DyFe6Ni4Si2 (Immm)

The starting structure is that of ErFe10Si2 (Immm), with Er replaced by Dy, and the Fe on one of its sites replaced by Ni.

VASP relaxed the atoms and the lattice in PBE, with PBE PAW potentials (Si, Fe_pv, Ni_pv, Dy_3), a 520 eV cutoff, Gaussian smearing of 0.1 eV and 6×6×6 k-points along the computed cell's own vectors. The spins are collinear and spin–orbit coupling is left out, so no moment has an orbital part. An atom's moment is the part within a sphere round it, so the atoms' moments needn't add up to the cell's. In a test, such moments on V to Ni lay typically 0.2 to 0.4 μB from measured ordered moments. In a test, a search of spin orders like the one below ended with antiparallel spins for three in four known antiferromagnets, and with parallel ones for seven in eight ferromagnets.

Computing times, on virtual CPUs of a shared Intel Xeon server
Method | k-points | Work | Runs | Total CPU time
PBE (VASP) | 6×6×6 | 1 cell of 13 atoms, relaxed | 7 | 12 h
A total includes any relaxation, mostly from another method's geometry, and further runs for band edges, spin states, other properties or references, whose cells and meshes can differ.

The 4f electrons of Dy are frozen in the core, as in Dy³⁺, so no computed moment includes theirs. By Hund's rules the free ion has 10 μB, from spin and orbit together, and a crystal's field can lower that. The PBE formation energy is against the pure elements, each relaxed by the same method, and has no fitted corrections. In a test on known compounds, such values lay typically 0.05 eV per atom from measured enthalpies, and over 0.18 in one case of ten. It doesn't show whether the crystal is stable against other compounds.

Net spin moment of the 13-atom cell, without the 4f electrons of Dy: PBE gives 14.89 μB
Formation energy: PBE gives −0.293 eV/atom
Volume: PBE gives 12.45 Å³ per atom

In PBE the state given has parallel spins, and no gap or one of under 0.1 eV. Its spins started with sizes of 3 μB on Fe and 1.5 μB on Ni. The crystal was first relaxed from a start with parallel spins, and two other patterns of signs were then tried at that geometry. The first state is the one given. The nearest other had antiparallel spins that cancel, and lay 18 meV per atom of Fe or Ni above it. An order that wasn't tried may lie lower. The relaxation kept the symmetry of the atoms and their starting spins. Any distortions of under 0.02 Å were then averaged out.

The crystal is orthorhombic (Immm). Its 13-atom cell in extended XYZ format, in Å:
13
Lattice="-2.383 4.0353 4.2078 2.383 -4.0353 4.2078 2.383 4.0353 -4.2078" pbc="T T T"
Si 0 4.035 2.226
Si 2.383 0 1.982
Fe 0 0 3.082
Fe 0 0 5.334
Fe 0 5.19 0
Fe 0 2.88 0
Fe 2.383 1.715 0
Fe 0 2.32 4.208
Ni -1.191 2.018 2.104
Ni 1.191 2.018 2.104
Ni 1.191 2.018 -2.104
Ni 1.191 -2.018 2.104
Dy 0 0 0

Spin moments in μB, without the 4f electrons of Dy, in the same order of atoms:
PBE: −0.06 −0.06 2.35 2.35 2.40 2.40 2.30 2.30 0.40 0.40 0.40 0.40 −0.24